Zn2Hg2SeTe3 (Cm)

This crystal was modelled from Cd2Hg2SeTe3 (Cm; itself made from CdTe by substitution) by replacing Cd by Zn.

We optimised the atoms and lattice with plane-wave PBE in VASP, keeping the symmetry. For comparison we relaxed it with the machine-learned potential PET-OMAD-S.

Computing times, on virtual CPUs of a shared server
Method | k-points | One run
PBE (VASP) | 6×4×6 | 4.5 min on 1 CPU
PET-OMAD-S | n/a | under 1 s on 1 CPU
One run is the wall time to compute the 8-atom cell from scratch, at fixed geometry with those k-points, plus any analysis of its bands, orbitals and charges, which differs between methods.

{"space_group": "Cm (No. 8)", "abc_angstrom": [16.629, 4.454, 7.693], "angles": [90, 117.53, 90], "sites": [["Se", "2a", 0.3053, 0, 0.6396], ["Zn", "2a", 0.253, 0, 0.9053], ["Zn", "2a", 0.7561, 0, 0.4357], ["Te", "2a", 0.0703, 0, 0.7379], ["Te", "2a", 0.8046, 0, 0.1362], ["Te", "2a", 0.5748, 0, 0.2423], ["Hg", "2a", 0.4907, 0, 0.8259], ["Hg", "2a", 0.9952, 0, 0.3271]]}

Method | Formation energy (eV/atom) | Volume per atom (Å³)
PBE | −0.297 | 31.58
PET-OMAD-S | −0.267 | 29.74

It has no band gap in PBE.

At 0 K, PET-OMAD-S finds a vibration that is very soft or unstable.